Crystal record: WReS2Se2 (Pm)

This crystal was derived from MoReS2Se2 (Pm; itself made from MoSe2 by substitution) by replacing Mo by W.

PBE+D3(BJ): plane-wave DFT (VASP), gave the structure

Computing times, on virtual CPUs of a shared server
Method | k-points | One run
PBE+D3(BJ) (VASP) | 5×10×3 | 2.5 min on 4 CPUs
TPSS (VASP) | 5×10×3 | 4.2 min on 6 CPUs
One run is the wall time to compute the 12-atom cell from scratch, at fixed geometry with those k-points, plus any analysis of its bands, orbitals and charges, which differs between methods.

A machine-learned potential finds that this structure, once disturbed, distorts and gains at least 7 meV per atom. The density of states is a broadened average over interpolated bands, and can be 20% or more from the value at the Fermi level itself. The formation energy's elemental references include the S8 molecule.

Property | PBE+D3(BJ)
Formation energy (eV/atom) | −0.530
Volume per atom (Å³) | 18.59
Density of states within 0.4 eV of E_F (states/eV per atom) | 0.18

It has no band gap in PBE+D3(BJ), and the states at the Fermi level are mainly Re d.

data_WReS2Se2
_symmetry_space_group_name_H-M 'Pm'
_symmetry_Int_Tables_number 6
_cell_length_a 5.617
_cell_length_b 3.153
_cell_length_c 12.6
_cell_angle_alpha 90
_cell_angle_beta 91.2
_cell_angle_gamma 90
loop_
_atom_site_label
_atom_site_fract_x
_atom_site_fract_y
_atom_site_fract_z
S1 0.1645 0.5 0.1102
S2 0.844 0.5 0.8742
S3 0.6492 0 0.1342
S4 0.3334 0 0.6298
Se1 0.8307 0.5 0.6135
Se2 0.1727 0.5 0.3926
Se3 0.6563 0 0.3679
Se4 0.345 0 0.8893
W1 0.1691 0.5 0.7516
W2 0.6702 0 0.7518
Re1 0.8742 0.5 0.2428
Re2 0.2909 0 0.2421